Relaxed structures: Cd2I3Cl

In a sheet of Cd2I3Cl, a fraction x of the I atoms was replaced by Br. Every composition used one cell of 12 atoms with 6 of these sites, and the atoms and the in-plane lattice relaxed.

A sheet of Cd2I3Cl, relaxed in r2SCAN (VASP):
12
Lattice="8.3531 0 0 -4.1765 7.234 0 0 0 16.527" pbc="T T F"
I 2.088 1.208 6.501
I 0.002 4.822 6.501
I 4.175 4.822 6.501
Cl 6.265 1.206 6.967
Cd 0 0 8.263
Cd 4.177 0 8.263
Cd -2.088 3.617 8.263
Cd 2.088 3.617 8.263
Cl -2.088 6.028 9.56
I 0.002 2.412 10.026
I 4.175 2.412 10.026
I 2.088 6.026 10.026

A sheet of Cd2I3Cl, relaxed in LDA (VASP):
12
Lattice="8.1222 0 0 -4.0611 7.0341 0 0 0 16.527" pbc="T T F"
I 2.031 1.174 6.524
I 0.002 4.688 6.524
I 4.059 4.688 6.524
Cl 6.092 1.172 6.969
Cd 0 0 8.263
Cd 4.061 0 8.263
Cd -2.031 3.517 8.263
Cd 2.031 3.517 8.263
Cl -2.031 5.862 9.558
I 0.002 2.346 10.003
I 4.059 2.346 10.003
I 2.031 5.86 10.003

A sheet of Cd2I3Cl, relaxed in PBE (CP2K):
12
Lattice="8.4565 0 0 -4.2283 7.3236 0 0 0 16.527" pbc="T T F"
I 2.114 1.223 6.49
I 0.002 4.881 6.49
I 4.226 4.881 6.49
Cl 6.342 1.221 6.964
Cd 0 0 8.263
Cd 4.228 0 8.263
Cd -2.114 3.662 8.263
Cd 2.114 3.662 8.263
Cl -2.114 6.103 9.563
I 0.002 2.443 10.037
I 4.226 2.443 10.037
I 2.114 6.1 10.037

A sheet of Cd2I2BrCl, relaxed in r2SCAN (VASP):
12
Lattice="8.1743 -0.0619 0 -4.1408 7.172 0 0 0 16.4805" pbc="T T F"
I 2.028 1.173 6.448
I -0.04 4.756 6.448
Br 4.046 4.727 6.711
Cl 6.118 1.142 6.913
Cd 0 0 8.24
Cd 4.087 -0.031 8.24
Cd -2.07 3.586 8.24
Cd 2.017 3.555 8.24
Cl -2.084 5.969 9.568
Br -0.012 2.384 9.769
I 4.074 2.354 10.033
I 2.005 5.937 10.033

A sheet of Cd2I2BrCl, relaxed in LDA (VASP):
12
Lattice="7.9583 -0.0543 0 -4.0262 6.9736 0 0 0 16.4805" pbc="T T F"
I 1.979 1.144 6.473
I -0.033 4.629 6.473
Br 3.946 4.603 6.721
Cl 5.962 1.117 6.916
Cd 0 0 8.24
Cd 3.979 -0.027 8.24
Cd -2.013 3.487 8.24
Cd 1.966 3.46 8.24
Cl -2.029 5.802 9.564
Br -0.014 2.316 9.76
I 3.965 2.291 10.008
I 1.953 5.776 10.008

A sheet of Cd2I2BrCl, relaxed in PBE (CP2K):
12
Lattice="8.2787 -0.0628 0 -4.1937 7.2638 0 0 0 16.4805" pbc="T T F"
I 2.051 1.186 6.438
I -0.044 4.815 6.438
Br 4.093 4.785 6.706
Cl 6.191 1.153 6.91
Cd 0 0 8.24
Cd 4.139 -0.031 8.24
Cd -2.097 3.632 8.24
Cd 2.042 3.6 8.24
Cl -2.106 6.048 9.57
Br -0.008 2.416 9.775
I 4.129 2.386 10.043
I 2.034 6.015 10.043

A sheet of Cd4I3Br3Cl2, relaxed in r2SCAN (VASP):
12
Lattice="8.1298 0.0437 0 -4.027 7.0407 0 0 0 16.444" pbc="T T F"
I 4.09 4.733 6.39
Br 2.045 1.186 6.66
Br 0.033 4.716 6.656
Cl 6.102 1.2 6.86
Cd 0.007 0.001 8.203
Cd 4.057 0.024 8.213
Cd -2.013 3.519 8.191
Cd 2.052 3.536 8.196
Cl -2.004 5.868 9.542
Br 4.077 2.383 9.741
I 0.007 2.36 10.003
I 2.061 5.895 10.01

A sheet of Cd4I3Br3Cl2, relaxed in LDA (VASP):
12
Lattice="7.9153 0.038 0 -3.9247 6.8549 0 0 0 16.444" pbc="T T F"
I 3.98 4.605 6.415
Br 1.991 1.152 6.673
Br 0.025 4.593 6.668
Cl 5.935 1.166 6.866
Cd 0.005 0.001 8.201
Cd 3.951 0.021 8.216
Cd -1.962 3.426 8.196
Cd 1.996 3.442 8.193
Cl -1.953 5.712 9.541
Br 3.969 2.317 9.733
I 0.009 2.296 9.977
I 2.007 5.735 9.986

A sheet of Cd4I3Br3Cl2, relaxed in PBE (CP2K):
12
Lattice="8.2353 0.0437 0 -4.0798 7.1317 0 0 0 16.444" pbc="T T F"
I 4.144 4.794 6.38
Br 2.074 1.201 6.653
Br 0.037 4.777 6.651
Cl 6.185 1.213 6.857
Cd 0.009 0.001 8.205
Cd 4.107 0.026 8.214
Cd -2.039 3.562 8.187
Cd 2.079 3.581 8.196
Cl -2.034 5.943 9.545
Br 4.128 2.415 9.747
I 0.004 2.392 10.012
I 2.084 5.972 10.018

A sheet of Cd4IBr5Cl2, relaxed in r2SCAN (VASP):
12
Lattice="7.9934 0 0 -3.9967 6.945 0 0 0 16.3709" pbc="T T F"
Br 1.998 1.157 6.598
Br 0.006 4.634 6.588
Br 3.991 4.634 6.588
Cl 5.995 1.149 6.791
Cd -1.998 3.472 8.149
Cd 0.004 0.001 8.172
Cd 3.993 0.001 8.172
Cd 1.998 3.47 8.165
Cl -1.998 5.776 9.533
Br -0.006 2.322 9.732
Br 4.003 2.322 9.732
I 1.998 5.787 10.007

A sheet of Cd4IBr5Cl2, relaxed in LDA (VASP):
12
Lattice="7.7878 0 0 -3.8939 6.7648 0 0 0 16.3709" pbc="T T F"
Br 1.947 1.126 6.613
Br 0.004 4.515 6.601
Br 3.89 4.515 6.601
Cl 5.841 1.121 6.798
Cd 0.003 0 8.172
Cd 3.891 0 8.172
Cd -1.947 3.381 8.153
Cd 1.947 3.381 8.163
Cl -1.947 5.625 9.53
Br -0.006 2.262 9.721
Br 3.9 2.262 9.721
I 1.947 5.636 9.982

A sheet of Cd4IBr5Cl2, relaxed in PBE (CP2K):
12
Lattice="8.1005 0 0 -4.0502 7.0375 0 0 0 16.3709" pbc="T T F"
Br 2.025 1.171 6.593
Br 0.007 4.696 6.583
Br 4.043 4.696 6.583
Cl 6.075 1.162 6.789
Cd 6.075 3.517 8.144
Cd 0.007 0.002 8.172
Cd 4.044 0.002 8.172
Cd 2.025 3.514 8.166
Cl -2.025 5.853 9.535
Br -0.008 2.355 9.736
Br 4.058 2.355 9.736
I 2.025 5.865 10.014

A sheet of Cd2Br3Cl, relaxed in r2SCAN (VASP):
12
Lattice="7.9386 0 0 -3.9693 6.875 0 0 0 16.3344" pbc="T T F"
Br 1.985 1.146 6.58
Br 0 4.583 6.58
Br 3.969 4.583 6.58
Cl 5.954 1.146 6.781
Cd 0 0 8.167
Cd 3.969 0 8.167
Cd -1.985 3.438 8.167
Cd 1.985 3.438 8.167
Cl -1.985 5.729 9.554
Br 0 2.292 9.754
Br 3.969 2.292 9.754
Br 1.985 5.729 9.754

A sheet of Cd2Br3Cl, relaxed in LDA (VASP):
12
Lattice="7.7363 0 0 -3.8681 6.6998 0 0 0 16.3344" pbc="T T F"
Br 1.934 1.116 6.593
Br 0 4.467 6.593
Br 3.868 4.467 6.593
Cl 5.802 1.117 6.787
Cd 0 0 8.167
Cd 3.868 0 8.167
Cd -1.934 3.35 8.167
Cd 1.934 3.35 8.167
Cl -1.934 5.583 9.548
Br 0 2.233 9.741
Br 3.868 2.233 9.741
Br 1.934 5.583 9.741

A sheet of Cd2Br3Cl, relaxed in PBE (CP2K):
12
Lattice="8.0469 0 0 -4.0235 6.9689 0 0 0 16.3344" pbc="T T F"
Br 2.012 1.162 6.576
Br 0.001 4.646 6.576
Br 4.023 4.646 6.576
Cl 6.035 1.161 6.78
Cd 0 0 8.167
Cd 4.023 0 8.167
Cd -2.012 3.484 8.167
Cd 2.012 3.484 8.167
Cl -2.012 5.807 9.555
Br 0.001 2.323 9.758
Br 4.023 2.323 9.758
Br 2.012 5.807 9.758
